Relaxed structures: CdHg3O4

Biaxial strain was applied to CdHg3O4 in the (010) plane. Positive strain is tensile. Indices refer to the conventional cell of the ordered crystal (Pm). The atoms and the rest of the lattice relaxed, so that the only stress is the imposed one.

CdHg3O4 (Pm), relaxed in optB86b-vdW (VASP):
{"group": "Pm", "cell": {"a": 3.514, "b": 5.239, "c": 6.889, "beta": 99.44}, "sites": [["Cd", "1b", 0.7144, 0.5, 0.3855], ["Hg", "1a", 0.2815, 0, 0.1154], ["Hg", "1a", 0.2857, 0, 0.6154], ["Hg", "1b", 0.7181, 0.5, 0.8842], ["O", "1a", 0.6389, 0, 0.3861], ["O", "1a", 0.939, 0, 0.8421], ["O", "1b", 0.0722, 0.5, 0.1589], ["O", "1b", 0.3503, 0.5, 0.6125]]}

CdHg3O4 (Pm), relaxed in BEEF-vdW (VASP):
{"group": "Pm", "cell": {"a": 3.613, "b": 5.459, "c": 7.003, "beta": 100.72}, "sites": [["Cd", "1b", 0.71, 0.5, 0.3854], ["Hg", "1a", 0.2793, 0, 0.1156], ["Hg", "1a", 0.2899, 0, 0.6156], ["Hg", "1b", 0.72, 0.5, 0.8839], ["O", "1a", 0.6246, 0, 0.3883], ["O", "1a", 0.9561, 0, 0.8388], ["O", "1b", 0.0553, 0.5, 0.1619], ["O", "1b", 0.3647, 0.5, 0.6104]]}

CdHg3O4 (Pm), relaxed in HSE06+D3(BJ) (our DFT code):
{"group": "Pm", "cell": {"a": 3.463, "b": 5.262, "c": 6.793, "beta": 100.7}, "sites": [["Cd", "1b", 0.7099, 0.5, 0.3862], ["Hg", "1a", 0.2852, 0, 0.1148], ["Hg", "1a", 0.2914, 0, 0.6153], ["Hg", "1b", 0.7139, 0.5, 0.8844], ["O", "1a", 0.6252, 0, 0.3875], ["O", "1a", 0.9606, 0, 0.8399], ["O", "1b", 0.0578, 0.5, 0.1594], ["O", "1b", 0.3561, 0.5, 0.6125]]}

CdHg3O4 (Pm), relaxed in LDA (CP2K):
{"group": "Pm", "cell": {"a": 3.466, "b": 5.091, "c": 6.845, "beta": 101.37}, "sites": [["Cd", "1b", 0.7139, 0.5, 0.386], ["Hg", "1a", 0.2857, 0, 0.1156], ["Hg", "1a", 0.2896, 0, 0.6159], ["Hg", "1b", 0.7111, 0.5, 0.8842], ["O", "1a", 0.6372, 0, 0.3908], ["O", "1a", 0.9487, 0, 0.8383], ["O", "1b", 0.0626, 0.5, 0.161], ["O", "1b", 0.3511, 0.5, 0.6082]]}

CdHg3O4 (Pm), -2% biaxial strain in the (010) plane, relaxed in r2SCAN+D3(BJ) (our DFT code):
{"group": "Pm", "cell": {"a": 3.406, "b": 5.375, "c": 6.703, "beta": 100.81}, "sites": [["Cd", "1b", 0.7097, 0.5, 0.3859], ["Hg", "1a", 0.2862, 0, 0.1145], ["Hg", "1a", 0.2911, 0, 0.6153], ["Hg", "1b", 0.7133, 0.5, 0.8847], ["O", "1a", 0.6443, 0, 0.3884], ["O", "1a", 0.9402, 0, 0.839], ["O", "1b", 0.0798, 0.5, 0.1608], ["O", "1b", 0.3354, 0.5, 0.6113]]}

CdHg3O4 (Pm), -2% biaxial strain in the (010) plane, relaxed in rVV10 (our DFT code):
{"group": "Pm", "cell": {"a": 3.481, "b": 5.473, "c": 6.81, "beta": 100.17}, "sites": [["Cd", "1b", 0.7137, 0.5, 0.3849], ["Hg", "1a", 0.2801, 0, 0.1158], ["Hg", "1a", 0.2866, 0, 0.616], ["Hg", "1b", 0.7192, 0.5, 0.8837], ["O", "1a", 0.6425, 0, 0.3881], ["O", "1a", 0.933, 0, 0.8407], ["O", "1b", 0.0815, 0.5, 0.1602], ["O", "1b", 0.3432, 0.5, 0.6105]]}

CdHg3O4 (Pm), -2% biaxial strain in the (010) plane, relaxed in optB86b-vdW (VASP):
{"group": "Pm", "cell": {"a": 3.443, "b": 5.367, "c": 6.752, "beta": 99.45}, "sites": [["Cd", "1b", 0.715, 0.5, 0.3847], ["Hg", "1a", 0.2796, 0, 0.1161], ["Hg", "1a", 0.2854, 0, 0.6163], ["Hg", "1b", 0.7197, 0.5, 0.8834], ["O", "1a", 0.6513, 0, 0.387], ["O", "1a", 0.9226, 0, 0.8423], ["O", "1b", 0.091, 0.5, 0.1585], ["O", "1b", 0.3352, 0.5, 0.6117]]}

CdHg3O4 (Pm), -2% biaxial strain in the (010) plane, relaxed in BEEF-vdW (VASP):
{"group": "Pm", "cell": {"a": 3.541, "b": 5.6, "c": 6.862, "beta": 100.7}, "sites": [["Cd", "1b", 0.7125, 0.5, 0.3849], ["Hg", "1a", 0.2777, 0, 0.1163], ["Hg", "1a", 0.2883, 0, 0.6163], ["Hg", "1b", 0.7212, 0.5, 0.8832], ["O", "1a", 0.6366, 0, 0.3895], ["O", "1a", 0.9392, 0, 0.8389], ["O", "1b", 0.075, 0.5, 0.1616], ["O", "1b", 0.3495, 0.5, 0.6093]]}

CdHg3O4 (Pm), -2% biaxial strain in the (010) plane, relaxed in HSE06+D3(BJ) (our DFT code):
{"group": "Pm", "cell": {"a": 3.394, "b": 5.384, "c": 6.657, "beta": 100.71}, "sites": [["Cd", "1b", 0.7106, 0.5, 0.3855], ["Hg", "1a", 0.2836, 0, 0.1153], ["Hg", "1a", 0.2904, 0, 0.6158], ["Hg", "1b", 0.7157, 0.5, 0.884], ["O", "1a", 0.6387, 0, 0.3883], ["O", "1a", 0.9428, 0, 0.8398], ["O", "1b", 0.0786, 0.5, 0.1594], ["O", "1b", 0.3394, 0.5, 0.612]]}

CdHg3O4 (Pm), -2% biaxial strain in the (010) plane, relaxed in LDA (CP2K):
{"group": "Pm", "cell": {"a": 3.396, "b": 5.233, "c": 6.708, "beta": 101.35}, "sites": [["Cd", "1b", 0.7123, 0.5, 0.385], ["Hg", "1a", 0.2838, 0, 0.1159], ["Hg", "1a", 0.2897, 0, 0.6163], ["Hg", "1b", 0.7139, 0.5, 0.8839], ["O", "1a", 0.6489, 0, 0.3915], ["O", "1a", 0.9333, 0, 0.8377], ["O", "1b", 0.0806, 0.5, 0.1616], ["O", "1b", 0.3375, 0.5, 0.6081]]}

CdHg3O4 (Pm), -1% biaxial strain in the (010) plane, relaxed in r2SCAN+D3(BJ) (our DFT code):
{"group": "Pm", "cell": {"a": 3.441, "b": 5.309, "c": 6.772, "beta": 100.81}, "sites": [["Cd", "1b", 0.7091, 0.5, 0.3862], ["Hg", "1a", 0.2871, 0, 0.1143], ["Hg", "1a", 0.2913, 0, 0.615], ["Hg", "1b", 0.7126, 0.5, 0.8849], ["O", "1a", 0.638, 0, 0.3881], ["O", "1a", 0.9486, 0, 0.8391], ["O", "1b", 0.0702, 0.5, 0.1609], ["O", "1b", 0.3431, 0.5, 0.6116]]}

CdHg3O4 (Pm), -1% biaxial strain in the (010) plane, relaxed in rVV10 (our DFT code):
{"group": "Pm", "cell": {"a": 3.517, "b": 5.403, "c": 6.879, "beta": 100.17}, "sites": [["Cd", "1b", 0.7131, 0.5, 0.3853], ["Hg", "1a", 0.2811, 0, 0.1154], ["Hg", "1a", 0.2869, 0, 0.6156], ["Hg", "1b", 0.7184, 0.5, 0.8841], ["O", "1a", 0.6368, 0, 0.3876], ["O", "1a", 0.9409, 0, 0.8406], ["O", "1b", 0.0723, 0.5, 0.1605], ["O", "1b", 0.3505, 0.5, 0.6109]]}

CdHg3O4 (Pm), -1% biaxial strain in the (010) plane, relaxed in optB86b-vdW (VASP):
{"group": "Pm", "cell": {"a": 3.479, "b": 5.302, "c": 6.82, "beta": 99.45}, "sites": [["Cd", "1b", 0.7143, 0.5, 0.385], ["Hg", "1a", 0.2807, 0, 0.1157], ["Hg", "1a", 0.2857, 0, 0.6159], ["Hg", "1b", 0.719, 0.5, 0.8838], ["O", "1a", 0.6453, 0, 0.3865], ["O", "1a", 0.9308, 0, 0.8422], ["O", "1b", 0.0818, 0.5, 0.1588], ["O", "1b", 0.3425, 0.5, 0.612]]}

CdHg3O4 (Pm), -1% biaxial strain in the (010) plane, relaxed in BEEF-vdW (VASP):
{"group": "Pm", "cell": {"a": 3.577, "b": 5.528, "c": 6.932, "beta": 100.7}, "sites": [["Cd", "1b", 0.7111, 0.5, 0.3851], ["Hg", "1a", 0.2785, 0, 0.1159], ["Hg", "1a", 0.2892, 0, 0.616], ["Hg", "1b", 0.7207, 0.5, 0.8835], ["O", "1a", 0.6306, 0, 0.389], ["O", "1a", 0.9477, 0, 0.8389], ["O", "1b", 0.0652, 0.5, 0.1618], ["O", "1b", 0.357, 0.5, 0.6098]]}

CdHg3O4 (Pm), -1% biaxial strain in the (010) plane, relaxed in HSE06+D3(BJ) (our DFT code):
{"group": "Pm", "cell": {"a": 3.429, "b": 5.323, "c": 6.725, "beta": 100.71}, "sites": [["Cd", "1b", 0.71, 0.5, 0.3858], ["Hg", "1a", 0.2845, 0, 0.115], ["Hg", "1a", 0.2911, 0, 0.6156], ["Hg", "1b", 0.7148, 0.5, 0.8842], ["O", "1a", 0.632, 0, 0.388], ["O", "1a", 0.9519, 0, 0.8398], ["O", "1b", 0.0682, 0.5, 0.1595], ["O", "1b", 0.3475, 0.5, 0.6122]]}

CdHg3O4 (Pm), -1% biaxial strain in the (010) plane, relaxed in LDA (CP2K):
{"group": "Pm", "cell": {"a": 3.431, "b": 5.163, "c": 6.776, "beta": 101.35}, "sites": [["Cd", "1b", 0.7123, 0.5, 0.3851], ["Hg", "1a", 0.2842, 0, 0.1156], ["Hg", "1a", 0.289, 0, 0.6161], ["Hg", "1b", 0.7141, 0.5, 0.8841], ["O", "1a", 0.6422, 0, 0.3911], ["O", "1a", 0.9401, 0, 0.8379], ["O", "1b", 0.0731, 0.5, 0.1617], ["O", "1b", 0.345, 0.5, 0.6084]]}

CdHg3O4 (Pm), +1% biaxial strain in the (010) plane, relaxed in r2SCAN+D3(BJ) (our DFT code):
{"group": "Pm", "cell": {"a": 3.51, "b": 5.18, "c": 6.909, "beta": 100.81}, "sites": [["Cd", "1b", 0.7095, 0.5, 0.3869], ["Hg", "1a", 0.2885, 0, 0.1138], ["Hg", "1a", 0.2908, 0, 0.6144], ["Hg", "1b", 0.7112, 0.5, 0.8855], ["O", "1a", 0.625, 0, 0.387], ["O", "1a", 0.9643, 0, 0.8395], ["O", "1b", 0.0509, 0.5, 0.1607], ["O", "1b", 0.3597, 0.5, 0.6123]]}

CdHg3O4 (Pm), +1% biaxial strain in the (010) plane, relaxed in rVV10 (our DFT code):
{"group": "Pm", "cell": {"a": 3.588, "b": 5.265, "c": 7.018, "beta": 100.17}, "sites": [["Cd", "1b", 0.7126, 0.5, 0.3859], ["Hg", "1a", 0.2827, 0, 0.1147], ["Hg", "1a", 0.2862, 0, 0.6147], ["Hg", "1b", 0.7175, 0.5, 0.8849], ["O", "1a", 0.625, 0, 0.3864], ["O", "1a", 0.9557, 0, 0.8407], ["O", "1b", 0.0542, 0.5, 0.1606], ["O", "1b", 0.3661, 0.5, 0.6121]]}

CdHg3O4 (Pm), +1% biaxial strain in the (010) plane, relaxed in optB86b-vdW (VASP):
{"group": "Pm", "cell": {"a": 3.549, "b": 5.175, "c": 6.958, "beta": 99.45}, "sites": [["Cd", "1b", 0.7143, 0.5, 0.3858], ["Hg", "1a", 0.2824, 0, 0.115], ["Hg", "1a", 0.2852, 0, 0.615], ["Hg", "1b", 0.7174, 0.5, 0.8845], ["O", "1a", 0.6327, 0, 0.3855], ["O", "1a", 0.9466, 0, 0.8423], ["O", "1b", 0.063, 0.5, 0.1589], ["O", "1b", 0.3583, 0.5, 0.613]]}

CdHg3O4 (Pm), +1% biaxial strain in the (010) plane, relaxed in BEEF-vdW (VASP):
{"group": "Pm", "cell": {"a": 3.65, "b": 5.386, "c": 7.072, "beta": 100.7}, "sites": [["Cd", "1b", 0.7088, 0.5, 0.3854], ["Hg", "1a", 0.2797, 0, 0.1153], ["Hg", "1a", 0.2901, 0, 0.6153], ["Hg", "1b", 0.7201, 0.5, 0.8842], ["O", "1a", 0.6184, 0, 0.3876], ["O", "1a", 0.9638, 0, 0.8391], ["O", "1b", 0.046, 0.5, 0.1619], ["O", "1b", 0.373, 0.5, 0.6113]]}

CdHg3O4 (Pm), +1% biaxial strain in the (010) plane, relaxed in HSE06+D3(BJ) (our DFT code):
{"group": "Pm", "cell": {"a": 3.498, "b": 5.2, "c": 6.861, "beta": 100.71}, "sites": [["Cd", "1b", 0.7094, 0.5, 0.3864], ["Hg", "1a", 0.2858, 0, 0.1145], ["Hg", "1a", 0.2915, 0, 0.6151], ["Hg", "1b", 0.7135, 0.5, 0.8847], ["O", "1a", 0.6182, 0, 0.387], ["O", "1a", 0.9691, 0, 0.84], ["O", "1b", 0.0475, 0.5, 0.1593], ["O", "1b", 0.3651, 0.5, 0.613]]}

CdHg3O4 (Pm), +1% biaxial strain in the (010) plane, relaxed in LDA (CP2K):
{"group": "Pm", "cell": {"a": 3.5, "b": 5.023, "c": 6.913, "beta": 101.35}, "sites": [["Cd", "1b", 0.7161, 0.5, 0.3866], ["Hg", "1a", 0.2859, 0, 0.1152], ["Hg", "1a", 0.2878, 0, 0.6154], ["Hg", "1b", 0.711, 0.5, 0.8846], ["O", "1a", 0.6302, 0, 0.3901], ["O", "1a", 0.9546, 0, 0.8387], ["O", "1b", 0.055, 0.5, 0.1608], ["O", "1b", 0.3594, 0.5, 0.6086]]}

CdHg3O4 (Pm), +2% biaxial strain in the (010) plane, relaxed in r2SCAN+D3(BJ) (our DFT code) (doubtful):
{"group": "Pm", "cell": {"a": 3.545, "b": 5.115, "c": 6.977, "beta": 100.81}, "sites": [["Cd", "1b", 0.7096, 0.5, 0.3871], ["Hg", "1a", 0.289, 0, 0.1134], ["Hg", "1a", 0.2897, 0, 0.614], ["Hg", "1b", 0.7113, 0.5, 0.8859], ["O", "1a", 0.6181, 0, 0.3863], ["O", "1a", 0.9717, 0, 0.8398], ["O", "1b", 0.0417, 0.5, 0.1605], ["O", "1b", 0.369, 0.5, 0.613]]}

CdHg3O4 (Pm), +2% biaxial strain in the (010) plane, relaxed in rVV10 (our DFT code):
{"group": "Pm", "cell": {"a": 3.624, "b": 5.196, "c": 7.088, "beta": 100.17}, "sites": [["Cd", "1b", 0.7122, 0.5, 0.3861], ["Hg", "1a", 0.2835, 0, 0.1142], ["Hg", "1a", 0.2851, 0, 0.6141], ["Hg", "1b", 0.7176, 0.5, 0.8854], ["O", "1a", 0.6188, 0, 0.3856], ["O", "1a", 0.9627, 0, 0.841], ["O", "1b", 0.0455, 0.5, 0.1606], ["O", "1b", 0.3746, 0.5, 0.613]]}

CdHg3O4 (Pm), +2% biaxial strain in the (010) plane, relaxed in optB86b-vdW (VASP):
{"group": "Pm", "cell": {"a": 3.584, "b": 5.113, "c": 7.027, "beta": 99.45}, "sites": [["Cd", "1b", 0.7142, 0.5, 0.3861], ["Hg", "1a", 0.2831, 0, 0.1146], ["Hg", "1a", 0.2844, 0, 0.6145], ["Hg", "1b", 0.7173, 0.5, 0.885], ["O", "1a", 0.6262, 0, 0.3848], ["O", "1a", 0.9542, 0, 0.8425], ["O", "1b", 0.0537, 0.5, 0.1588], ["O", "1b", 0.3669, 0.5, 0.6137]]}

CdHg3O4 (Pm), +2% biaxial strain in the (010) plane, relaxed in BEEF-vdW (VASP):
{"group": "Pm", "cell": {"a": 3.686, "b": 5.316, "c": 7.142, "beta": 100.7}, "sites": [["Cd", "1b", 0.7042, 0.5, 0.3843], ["Hg", "1a", 0.2797, 0, 0.1149], ["Hg", "1a", 0.2899, 0, 0.6151], ["Hg", "1b", 0.723, 0.5, 0.8846], ["O", "1a", 0.6118, 0, 0.3867], ["O", "1a", 0.971, 0, 0.8394], ["O", "1b", 0.0379, 0.5, 0.1624], ["O", "1b", 0.3824, 0.5, 0.6128]]}

CdHg3O4 (Pm), +2% biaxial strain in the (010) plane, relaxed in HSE06+D3(BJ) (our DFT code):
{"group": "Pm", "cell": {"a": 3.533, "b": 5.14, "c": 6.929, "beta": 100.71}, "sites": [["Cd", "1b", 0.7081, 0.5, 0.3862], ["Hg", "1a", 0.286, 0, 0.1142], ["Hg", "1a", 0.291, 0, 0.6148], ["Hg", "1b", 0.7141, 0.5, 0.885], ["O", "1a", 0.6107, 0, 0.3863], ["O", "1a", 0.9773, 0, 0.8404], ["O", "1b", 0.0378, 0.5, 0.1593], ["O", "1b", 0.3749, 0.5, 0.6138]]}

CdHg3O4 (Pm), +2% biaxial strain in the (010) plane, relaxed in LDA (CP2K):
{"group": "Pm", "cell": {"a": 3.535, "b": 4.955, "c": 6.982, "beta": 101.35}, "sites": [["Cd", "1b", 0.7183, 0.5, 0.3875], ["Hg", "1a", 0.2865, 0, 0.6149], ["Hg", "1a", 0.2866, 0, 0.1148], ["Hg", "1b", 0.7096, 0.5, 0.8851], ["O", "1a", 0.6241, 0, 0.3893], ["O", "1a", 0.9616, 0, 0.839], ["O", "1b", 0.046, 0.5, 0.1604], ["O", "1b", 0.3672, 0.5, 0.6092]]}

CdHg3O4 (Pm), +2% biaxial strain in the (010) plane, other dimensions held, relaxed in r2SCAN+D3(BJ) (our DFT code):
{"group": "Pm", "cell": {"a": 3.545, "b": 5.244, "c": 6.977, "beta": 100.81}, "sites": [["Cd", "1b", 0.7063, 0.5, 0.3859], ["Hg", "1a", 0.2869, 0, 0.114], ["Hg", "1a", 0.2916, 0, 0.6148], ["Hg", "1b", 0.714, 0.5, 0.8851], ["O", "1a", 0.6124, 0, 0.387], ["O", "1a", 0.9759, 0, 0.8397], ["O", "1b", 0.0394, 0.5, 0.1605], ["O", "1b", 0.3734, 0.5, 0.613]]}

CdHg3O4 (Pm), +2% biaxial strain in the (010) plane, other dimensions held, relaxed in rVV10 (our DFT code):
{"group": "Pm", "cell": {"a": 3.624, "b": 5.334, "c": 7.088, "beta": 100.17}, "sites": [["Cd", "1b", 0.7074, 0.5, 0.3844], ["Hg", "1a", 0.2809, 0, 0.1148], ["Hg", "1a", 0.2873, 0, 0.6151], ["Hg", "1b", 0.7218, 0.5, 0.8846], ["O", "1a", 0.6126, 0, 0.3863], ["O", "1a", 0.9669, 0, 0.8409], ["O", "1b", 0.0433, 0.5, 0.1607], ["O", "1b", 0.3799, 0.5, 0.6132]]}

CdHg3O4 (Pm), +2% biaxial strain in the (010) plane, other dimensions held, relaxed in optB86b-vdW (VASP):
{"group": "Pm", "cell": {"a": 3.584, "b": 5.239, "c": 7.027, "beta": 99.45}, "sites": [["Cd", "1b", 0.7095, 0.5, 0.3845], ["Hg", "1a", 0.2804, 0, 0.1152], ["Hg", "1a", 0.2863, 0, 0.6154], ["Hg", "1b", 0.7217, 0.5, 0.8842], ["O", "1a", 0.6198, 0, 0.3853], ["O", "1a", 0.9584, 0, 0.8423], ["O", "1b", 0.0514, 0.5, 0.1591], ["O", "1b", 0.3724, 0.5, 0.6141]]}

CdHg3O4 (Pm), +2% biaxial strain in the (010) plane, other dimensions held, relaxed in BEEF-vdW (VASP):
{"group": "Pm", "cell": {"a": 3.686, "b": 5.458, "c": 7.142, "beta": 100.7}, "sites": [["Cd", "1b", 0.696, 0.5, 0.3817], ["Hg", "1a", 0.2778, 0, 0.1149], ["Hg", "1a", 0.2915, 0, 0.6156], ["Hg", "1b", 0.7292, 0.5, 0.8844], ["O", "1a", 0.6052, 0, 0.3868], ["O", "1a", 0.9748, 0, 0.839], ["O", "1b", 0.0365, 0.5, 0.1635], ["O", "1b", 0.3892, 0.5, 0.614]]}

CdHg3O4 (Pm), +2% biaxial strain in the (010) plane, other dimensions held, relaxed in HSE06+D3(BJ) (our DFT code):
{"group": "Pm", "cell": {"a": 3.533, "b": 5.261, "c": 6.929, "beta": 100.71}, "sites": [["Cd", "1b", 0.7053, 0.5, 0.3852], ["Hg", "1a", 0.2845, 0, 0.1147], ["Hg", "1a", 0.2926, 0, 0.6155], ["Hg", "1b", 0.7163, 0.5, 0.8845], ["O", "1a", 0.6057, 0, 0.3868], ["O", "1a", 0.9811, 0, 0.8403], ["O", "1b", 0.0356, 0.5, 0.1593], ["O", "1b", 0.3789, 0.5, 0.6138]]}

CdHg3O4 (Pm), +2% biaxial strain in the (010) plane, other dimensions held, relaxed in LDA (CP2K):
{"group": "Pm", "cell": {"a": 3.535, "b": 5.092, "c": 6.982, "beta": 101.35}, "sites": [["Cd", "1b", 0.7142, 0.5, 0.3857], ["Hg", "1a", 0.2827, 0, 0.1161], ["Hg", "1a", 0.2895, 0, 0.6164], ["Hg", "1b", 0.7139, 0.5, 0.8835], ["O", "1a", 0.6175, 0, 0.3903], ["O", "1a", 0.9668, 0, 0.8393], ["O", "1b", 0.0433, 0.5, 0.1599], ["O", "1b", 0.3722, 0.5, 0.6089]]}
